Computed properties of MgK2ZnH5F (I4mm)

MgK2ZnH5F was derived from MgTl2ZnF6 (Fm-3m) by replacing Tl by In, then replacing In by K, then replacing 83.3% of the F by H in an ordered pattern.

Our DFT code relaxed the cell in HSE06, with our DFT code's soft PAW datasets, plane waves to 420 eV, Gaussian smearing of 0.02 eV. That geometry also served for RPA@r2SCAN (VASP). A copy was also relaxed with r2SCAN (our DFT code).

Computing times, on virtual CPUs of a shared Intel Xeon server
Method | k-points | One run
HSE06 (our DFT code) | 5×5×5 | 77 s on 2 CPUs
r2SCAN (our DFT code) | 5×5×5 | 52 s on 1 CPU
r2SCAN+D4 (our DFT code) | 5×5×5 | 30 s on 1 CPU
RPA@r2SCAN (VASP) | n/a | not given
One run is the wall time to compute the 10-atom cell from scratch, at fixed geometry with those k-points, plus any analysis of its bands, orbitals and charges, which differs between methods. The RPA's time for a cell covers about twenty starts of its program, on the primitive cell and several k-meshes, which count as one run.

A machine-learned potential finds that this structure, once disturbed, distorts and gains at least 12 meV per atom. The RPA's numerical error is about 5 meV per atom in a crystal with a clear gap and 15 in one without, or at times three times that, so it doesn't resolve smaller differences.

Property | Method and value
Band gap (eV) | HSE06 gives 1.96, r2SCAN gives 1.43
Formation energy (eV/atom) | HSE06 gives −0.663, r2SCAN gives −0.735, RPA@r2SCAN gives −0.716
Volume per atom (Å³) | HSE06 gives 12.56, r2SCAN gives 12.27
Harmonic-mean electron mass (m_e) | r2SCAN gives 0.379

In HSE06 the gap is indirect. All-electron LDA in the program FLEUR disagrees on the band gap, giving 0.52 eV. Local-orbital LDA in the program SIESTA disagrees on the band gap, giving 0.72 eV. The hybrid B3LYP in our DFT code has no result, as it relaxes the crystal to another structure.

At 0 K, HSE06 finds no imaginary vibration at the zone centre.

{"space_group": "I4mm (No. 107)", "abc_angstrom": [5.435, 5.435, 8.502], "angles": [90, 90, 90], "sites": [["F", "2a", 0, 0, 0.7728], ["H", "2a", 0, 0, 0.2559], ["H", "8c", 0.2622, 0.2622, 0.0041], ["Mg", "2a", 0, 0, 0.9965], ["Zn", "2a", 0, 0, 0.4706], ["K", "4b", 0, 0.5, 0.2439]]}